Relaxed structures: Zn2SiGeP4

Biaxial strain was applied to Zn2SiGeP4 in the (010) plane. Positive strain is tensile. Indices refer to the conventional cell of the ordered crystal (Pc). The atoms and the rest of the lattice relaxed, so that the only stress is the imposed one.

Zn2SiGeP4 (Pc), +1.2% biaxial strain in the (010) plane, relaxed in r2SCAN (VASP):
{"group": "Pc", "cell": {"a": 6.324, "b": 6.477, "c": 9.968, "beta": 129.33}, "sites": [["Ge", "2a", 0.6268, 0.1731, 0.6262], ["P", "2a", 0.2373, 0.3218, 0.3768], ["P", "2a", 0.5131, 0.1675, 0.1323], ["P", "2a", 0.7539, 0.346, 0.8736], ["P", "2a", 0.9919, 0.1783, 0.6176], ["Si", "2a", 0.8741, 0.3264, 0.3743], ["Zn", "2a", 0.1273, 0.1646, 0.1242], ["Zn", "2a", 0.3776, 0.3406, 0.8751]]}

Zn2SiGeP4 (Pc), +1.2% biaxial strain in the (010) plane, relaxed in PBEsol (VASP):
{"group": "Pc", "cell": {"a": 6.304, "b": 6.458, "c": 9.934, "beta": 129.33}, "sites": [["Ge", "2a", 0.6268, 0.173, 0.6262], ["P", "2a", 0.2373, 0.3226, 0.3754], ["P", "2a", 0.5106, 0.1684, 0.1309], ["P", "2a", 0.7538, 0.3448, 0.8749], ["P", "2a", 0.9945, 0.1775, 0.6191], ["Si", "2a", 0.8741, 0.3267, 0.3743], ["Zn", "2a", 0.1272, 0.1644, 0.1238], ["Zn", "2a", 0.3778, 0.3403, 0.8753]]}

Zn2SiGeP4 (Pc), +2.4% biaxial strain in the (010) plane, relaxed in r2SCAN (VASP):
{"group": "Pc", "cell": {"a": 6.399, "b": 6.44, "c": 10.087, "beta": 129.33}, "sites": [["Ge", "2a", 0.6266, 0.1731, 0.6257], ["P", "2a", 0.2366, 0.3199, 0.3772], ["P", "2a", 0.5142, 0.1694, 0.1331], ["P", "2a", 0.7534, 0.3444, 0.8729], ["P", "2a", 0.9906, 0.1801, 0.6171], ["Si", "2a", 0.8749, 0.3264, 0.3747], ["Zn", "2a", 0.1274, 0.165, 0.124], ["Zn", "2a", 0.3783, 0.3407, 0.8753]]}

Zn2SiGeP4 (Pc), +2.4% biaxial strain in the (010) plane, relaxed in PBEsol (VASP):
{"group": "Pc", "cell": {"a": 6.379, "b": 6.417, "c": 10.052, "beta": 129.33}, "sites": [["Ge", "2a", 0.6266, 0.1729, 0.6259], ["P", "2a", 0.2364, 0.3206, 0.3759], ["P", "2a", 0.5114, 0.1707, 0.1315], ["P", "2a", 0.7535, 0.3427, 0.8744], ["P", "2a", 0.9928, 0.1796, 0.6185], ["Si", "2a", 0.8747, 0.3268, 0.3746], ["Zn", "2a", 0.1284, 0.1644, 0.1242], ["Zn", "2a", 0.3782, 0.3405, 0.875]]}

Zn2SiGeP4 (Pc), +3.6% biaxial strain in the (010) plane, relaxed in r2SCAN (VASP):
{"group": "Pc", "cell": {"a": 6.474, "b": 6.405, "c": 10.205, "beta": 129.33}, "sites": [["Ge", "2a", 0.3735, 0.1732, 0.3744], ["P", "2a", 0.0112, 0.1815, 0.3838], ["P", "2a", 0.2466, 0.3428, 0.1274], ["P", "2a", 0.4848, 0.1712, 0.8664], ["P", "2a", 0.764, 0.3181, 0.622], ["Si", "2a", 0.1249, 0.3263, 0.6251], ["Zn", "2a", 0.6224, 0.341, 0.1258], ["Zn", "2a", 0.8707, 0.1655, 0.875]]}

Zn2SiGeP4 (Pc), +3.6% biaxial strain in the (010) plane, relaxed in PBEsol (VASP):
{"group": "Pc", "cell": {"a": 6.454, "b": 6.379, "c": 10.17, "beta": 129.33}, "sites": [["Ge", "2a", 0.3736, 0.173, 0.3745], ["P", "2a", 0.0088, 0.1815, 0.3822], ["P", "2a", 0.2468, 0.3409, 0.1261], ["P", "2a", 0.4876, 0.1726, 0.8678], ["P", "2a", 0.7644, 0.3186, 0.6236], ["Si", "2a", 0.1248, 0.3269, 0.6251], ["Zn", "2a", 0.6215, 0.3407, 0.1253], ["Zn", "2a", 0.8707, 0.1645, 0.8755]]}

Zn2SiGeP4 (Pc), +3.6% biaxial strain in the (010) plane, other dimensions held, relaxed in r2SCAN (VASP):
{"group": "Pc", "cell": {"a": 6.474, "b": 6.517, "c": 10.205, "beta": 129.33}, "sites": [["Ge", "2a", 0.6264, 0.1735, 0.6259], ["P", "2a", 0.2368, 0.3197, 0.3778], ["P", "2a", 0.5157, 0.1686, 0.1337], ["P", "2a", 0.754, 0.3453, 0.8726], ["P", "2a", 0.9893, 0.1806, 0.6161], ["Si", "2a", 0.8747, 0.3262, 0.3746], ["Zn", "2a", 0.1278, 0.1639, 0.1246], ["Zn", "2a", 0.3772, 0.3414, 0.8746]]}

Zn2SiGeP4 (Pc), +3.6% biaxial strain in the (010) plane, other dimensions held, relaxed in PBEsol (VASP):
{"group": "Pc", "cell": {"a": 6.454, "b": 6.502, "c": 10.17, "beta": 129.33}, "sites": [["Ge", "2a", 0.6265, 0.1732, 0.6259], ["P", "2a", 0.2366, 0.3205, 0.3765], ["P", "2a", 0.513, 0.1697, 0.1323], ["P", "2a", 0.7538, 0.3441, 0.8739], ["P", "2a", 0.992, 0.1797, 0.6177], ["Si", "2a", 0.8746, 0.3265, 0.3746], ["Zn", "2a", 0.1278, 0.1641, 0.1242], ["Zn", "2a", 0.3776, 0.3412, 0.875]]}
